Relaxed structures: GeSb2Te4

One point defect at a time was put into GeSb2Te4: Ge vacancy; Te-on-Ge antisite; Sb-on-Te antisite (next to 3 Ge and 3 Te). The perfect cell has 28 atoms. Its lattice was held, and the atoms relaxed.

A neutral Ge vacancy in GeSb2Te4 (R-3m), 28-atom cell, relaxed in PBE (VASP):
{"group": "R-3m", "cell": {"a": 8.648, "c": 39.436}, "sites": [["Ge", "9e", 0, 0.5, 0], ["Sb", "6c", 0, 0, 0.1469], ["Sb", "18h", 0.0082, 0.5041, 0.1384], ["Te", "6c", 0, 0, 0.2914], ["Te", "6c", 0, 0, 0.4183], ["Te", "18h", 0.0008, 0.5004, 0.706], ["Te", "18h", 0.0011, 0.5006, 0.5681]]}

A neutral Te-on-Ge antisite in GeSb2Te4 (R-3m), 28-atom cell, relaxed in PBE (VASP):
{"group": "R-3m", "cell": {"a": 8.648, "c": 39.436}, "sites": [["Ge", "9e", 0, 0.5, 0], ["Sb", "6c", 0, 0, 0.1436], ["Sb", "18h", 0.0014, 0.5007, 0.8583], ["Te", "3a", 0, 0, 0], ["Te", "6c", 0, 0, 0.2913], ["Te", "6c", 0, 0, 0.4278], ["Te", "18h", 0.0038, 0.5019, 0.4318], ["Te", "18h", 0.0122, 0.5061, 0.29]]}

A neutral Sb-on-Te antisite (next to 3 Ge and 3 Te) in GeSb2Te4 (R-3m), 28-atom cell, relaxed in PBE (VASP):
{"group": "R3m", "cell": {"a": 8.648, "c": 39.436}, "sites": [["Ge", "3a", 0, 0, 0.0019], ["Ge", "9b", 0.167, 0.3339, 0.3325], ["Sb", "3a", 0, 0, 0.1425], ["Sb", "3a", 0, 0, 0.7119], ["Sb", "3a", 0, 0, 0.8613], ["Sb", "9b", 0.0061, 0.5031, 0.8557], ["Sb", "9b", 0.1694, 0.3389, 0.4739], ["Te", "3a", 0, 0, 0.2952], ["Te", "3a", 0, 0, 0.4334], ["Te", "3a", 0, 0, 0.5681], ["Te", "9b", 0.0005, 0.5003, 0.7106], ["Te", "9b", 0.0035, 0.5018, 0.2946], ["Te", "9b", 0.0098, 0.5049, 0.426], ["Te", "9b", 0.1676, 0.3351, 0.902]]}
